Relaxed structures: Sr2BiNbO6

In Sr2BiNbO6, every Sr atom was replaced by Ca, Ba or Pb. Each began in the structure of Sr2BiNbO6, and the atoms and the lattice relaxed within its symmetry.

Ca2BiNbO6 (P4/mmm), unstable to distortion according to a learned potential, relaxed in PBE (VASP):
{"group": "P4/mmm", "cell": {"a": 4.245, "c": 8.421}, "sites": [["Bi", "1b", 0, 0, 0.5], ["Ca", "2h", 0.5, 0.5, 0.2465], ["Nb", "1a", 0, 0, 0], ["O", "2e", 0, 0.5, 0.5], ["O", "2f", 0, 0.5, 0], ["O", "2g", 0, 0, 0.2271]]}

Ba2BiNbO6 (P4/mmm), unstable to distortion according to a learned potential, relaxed in PBE (VASP):
{"group": "P4/mmm", "cell": {"a": 4.333, "c": 8.66}, "sites": [["Ba", "2h", 0.5, 0.5, 0.2471], ["Bi", "1b", 0, 0, 0.5], ["Nb", "1a", 0, 0, 0], ["O", "2e", 0, 0.5, 0.5], ["O", "2f", 0, 0.5, 0], ["O", "2g", 0, 0, 0.2225]]}

Pb2BiNbO6 (P4/mmm), unstable to distortion according to a learned potential, relaxed in PBE (VASP):
{"group": "P4/mmm", "cell": {"a": 4.281, "c": 8.516}, "sites": [["Bi", "1b", 0, 0, 0.5], ["Nb", "1a", 0, 0, 0], ["O", "2e", 0, 0.5, 0.5], ["O", "2f", 0, 0.5, 0], ["O", "2g", 0, 0, 0.226], ["Pb", "2h", 0.5, 0.5, 0.2485]]}

Ba2BiNbO6 (P4/mmm), held on the lattice of Sr2BiNbO6, relaxed in PBE (VASP):
{"group": "P4/mmm", "cell": {"a": 4.28, "c": 8.512}, "sites": [["Ba", "2h", 0.5, 0.5, 0.2481], ["Bi", "1b", 0, 0, 0.5], ["Nb", "1a", 0, 0, 0], ["O", "2e", 0, 0.5, 0.5], ["O", "2f", 0, 0.5, 0], ["O", "2g", 0, 0, 0.225]]}
